HfTiLi2 (P4mm)

HfTiLi2 was built from HfTiAg2 (P4mm) by replacing Ag by Li.

r2SCAN: meta-GGA DFT (our DFT code), gave the structure
PBEsol: plane-wave DFT (our DFT code), relaxed for itself

Computing times, on virtual CPUs of a shared AMD EPYC server
Method | k-points | One run
r2SCAN (our DFT code) | 12×12×6 | 59 s on 1 CPU
PBEsol (our DFT code) | 12×12×6 | 34 s on 1 CPU
HSE06 (our DFT code) | 10×10×5 | 73 s on 4 CPUs
HSE12s (our DFT code) | 10×10×5 | 99 s on 4 CPUs
PBEsol+DMFT (w2dynamics) | 18×18×6 | not given
One run is the wall time to compute the 4-atom cell from scratch, at fixed geometry with those k-points, plus any analysis of its bands, orbitals and charges, which differs between methods. DMFT's k-points and times are for primitive cells, which can have fewer atoms, and one run covers its bands and all the iterations of its loop.

The cell's proportions changed by 52% as it relaxed. The plasma energy is the unscreened one, from the bands' slopes on the Fermi surface, which was sampled on a fine grid of its own, and not on the k-mesh. It is not the plasmon's energy, which is shifted by transitions between bands. Among metals that have been measured, Drude fits to optical data mostly come within 10% of such values for simple and noble metals. They are up to about 40% lower for transition metals and their compounds, and lower still for strongly correlated ones. The mean over directions is a root mean square. Spin-orbit coupling can matter with Hf: in tests on metals with 5d elements, it lowered the plasma energy by 5% typically and 17% at most. The resistivity is only the part that phonons cause in a perfect, ordered crystal, by the Boltzmann equation with harmonic phonons and no thermal expansion. In tests, half of 74 compounds measured 1.1 to 2 times r2SCAN's value, or 1.2 to 2.1 times PBEsol's, in part from their defects. A quarter measured more, carbides often several times as much, and a few about a third less than was computed. Spin-orbit coupling is left out, and can matter with Hf: in tests with Ta, W, Re, Ir and Pt, leaving it out put the resistivity 4 to 36% low. The mean over directions is the inverse of the mean conductivity, and is near a polycrystal's value.

Formation energy (eV/atom): r2SCAN gives 0.135, PBEsol gives 0.129
Volume per atom (Å³): r2SCAN gives 19.84, PBEsol gives 19.26
Resistivity from phonons at 300 K (mean over directions), in μΩ cm: r2SCAN gives 38.2, PBEsol gives 41.4
Drude plasma energy (mean over directions), in eV: r2SCAN gives 3.48, PBEsol gives 3.39

It has no band gap in r2SCAN. It has none in HSE06 or HSE12s either. r2SCAN-L in the program VASP has no result, as its relaxation didn't settle in 14 steps. Dynamical mean-field theory (PBEsol+DMFT in w2dynamics; U = 3.7 eV and J = 0.57 eV on Ti d) describes the paramagnet at 600 K. Such results depend on U and J. The paramagnet is a Fermi liquid. It has a mass enhancement of 1.1 and no large unscreened d moment.

At 0 K, r2SCAN finds no imaginary vibration in a supercell of 128 atoms. In r2SCAN it is unstable against its elements.

{"space_group": "P4mm (No. 99)", "abc_angstrom": [3.01, 3.01, 8.764], "angles": [90, 90, 90], "sites": [["Ti", "1b", 0.5, 0.5, 0.2415], ["Li", "1a", 0, 0, 0.5011], ["Li", "1b", 0.5, 0.5, 0.7395], ["Hf", "1a", 0, 0, 0.0208]]}